Relaxed structures: TiTe2

In TiTe2, every Ti atom was replaced by Ge or Hf. Each began in the structure of TiTe2, and the atoms and the lattice relaxed within its symmetry.

TiTe2 (P63mc), relaxed in r2SCAN+rVV10 (our DFT code):
{"group": "P6_3mc", "cell": {"a": 3.77, "c": 13.546}, "sites": [["Te", "2a", 0, 0, 0.1265], ["Te", "2b", "1/3", "2/3", 0.3744], ["Ti", "2b", "1/3", "2/3", 0]]}

TiTe2 (P63mc), relaxed in LDA (GPAW):
{"group": "P6_3mc", "cell": {"a": 3.642, "c": 12.987}, "sites": [["Te", "2a", 0, 0, 0.1331], ["Te", "2b", "1/3", "2/3", 0.368], ["Ti", "2b", "1/3", "2/3", 0.9998]]}

GeTe2 (P63mc), unstable to distortion according to a learned potential, relaxed in r2SCAN+rVV10 (our DFT code):
{"group": "P6_3mc", "cell": {"a": 4.039, "c": 11.562}, "sites": [["Ge", "2b", "1/3", "2/3", 0.9977], ["Te", "2a", 0, 0, 0.1452], ["Te", "2b", "1/3", "2/3", 0.3579]]}

GeTe2 (P63mc), unstable to distortion according to a learned potential, relaxed in rVV10 (our DFT code):
{"group": "P6_3mc", "cell": {"a": 4.183, "c": 11.621}, "sites": [["Ge", "2b", "1/3", "2/3", 0.9969], ["Te", "2a", 0, 0, 0.1489], ["Te", "2b", "1/3", "2/3", 0.355]]}

GeTe2 (P63mc), unstable to distortion according to a learned potential, relaxed in LDA (GPAW):
{"group": "P6_3mc", "cell": {"a": 3.987, "c": 11.303}, "sites": [["Ge", "2b", "1/3", "2/3", 0.9973], ["Te", "2a", 0, 0, 0.1487], ["Te", "2b", "1/3", "2/3", 0.3548]]}

HfTe2 (P63mc), relaxed in optPBE-vdW (VASP):
{"group": "P6_3mc", "cell": {"a": 4.002, "c": 14.082}, "sites": [["Hf", "2b", "1/3", "2/3", 0.0001], ["Te", "2a", 0, 0, 0.1261], ["Te", "2b", "1/3", "2/3", 0.3746]]}

HfTe2 (P63mc), held on the lattice of TiTe2, relaxed in r2SCAN+rVV10 (our DFT code):
{"group": "P6_3mc", "cell": {"a": 3.77, "c": 13.546}, "sites": [["Hf", "2b", "1/3", "2/3", 0.9999], ["Te", "2a", 0, 0, 0.135], ["Te", "2b", "1/3", "2/3", 0.3659]]}

HfTe2 (P63mc), held on the lattice of TiTe2, relaxed in rVV10 (our DFT code):
{"group": "P6_3mc", "cell": {"a": 3.813, "c": 13.524}, "sites": [["Hf", "2b", "1/3", "2/3", 0.9999], ["Te", "2a", 0, 0, 0.1371], ["Te", "2b", "1/3", "2/3", 0.3638]]}

HfTe2 (P63mc), held on the lattice of TiTe2, relaxed in LDA (GPAW):
{"group": "P6_3mc", "cell": {"a": 3.642, "c": 12.985}, "sites": [["Hf", "2b", "1/3", "2/3", 0.9997], ["Te", "2a", 0, 0, 0.1422], ["Te", "2b", "1/3", "2/3", 0.3589]]}
